Computed properties of Sr2Zn2In3Ga3 (C2)

This crystal was derived from SrCuIn3 (I4mm) by replacing Cu by Zn, then replacing 50% of the In by Ga in an ordered pattern.

Method
The DFT code relaxed the cell in r2SCAN, with the DFT code's soft PAW datasets, plane waves to 500 eV, Gaussian smearing of 0.1 eV. A copy was also relaxed with the hybrid HSE06 and PBEsol.

Computing times, on virtual CPUs of a shared AMD EPYC server
Method | k-points | One run
r2SCAN | 6×5×6 | 2.3 min on 1 CPU
PBEsol | 6×5×6 | 82 s on 1 CPU
r2SCAN+SOC | 6×5×6 | 2.9 min on 2 CPUs
HSE06 | 6×5×6 | 83 s on 8 CPUs
One run is the wall time to compute the 10-atom cell from scratch, at fixed geometry with those k-points, plus any analysis of its bands, orbitals and charges, which differs between methods.

r2SCAN: This metal's shear constants change too much with the k-mesh or smearing to give. HSE06 tends to make a metal's bands too wide and its moments too large, so a GGA is often nearer to measurement. The density of states is a broadened average over interpolated bands, and can be 20% or more from the value at the Fermi level itself.

Structure
The crystal is monoclinic, C2 (No. 5), with a = 6.402 Å, b = 11.400 Å, c = 6.410 Å, β = 90.3°. Its sites are Zn 2b (0, 0.1075, 1/2), 2a (0, 0.6163, 0); Sr 2a (0, 0.0021, 0), 2b (0, 0.4961, 1/2); In 2a (0, 0.3847, 0), 4c (0.259, 0.2417, 0.736); Ga 2b (0, 0.8903, 1/2), 4c (0.259, 0.2401, 0.261).

Properties
Formation energy (eV/atom): r2SCAN gives −0.406, HSE06 gives −0.360, PBEsol gives −0.352
Volume per atom (Å³): r2SCAN gives 23.39, HSE06 gives 23.76, PBEsol gives 22.81
Bulk modulus (GPa): r2SCAN gives 50, PBEsol gives 50
Density of states within 0.4 eV of E_F (states/eV per atom): r2SCAN gives 0.31, HSE06 gives 0.26, PBEsol gives 0.33
Shear modulus (GPa): PBEsol gives 25

It has no band gap in r2SCAN. It has none in HSE06 either.

Stability
At 0 K, PBEsol finds no imaginary vibration at the zone centre, though the machine-learned potential PET-OMat-S finds a vibration that is very soft or unstable. Its r2SCAN energy of mixing from SrZnIn3 and SrZnGa3 in the I4mm structure is +29 meV/atom.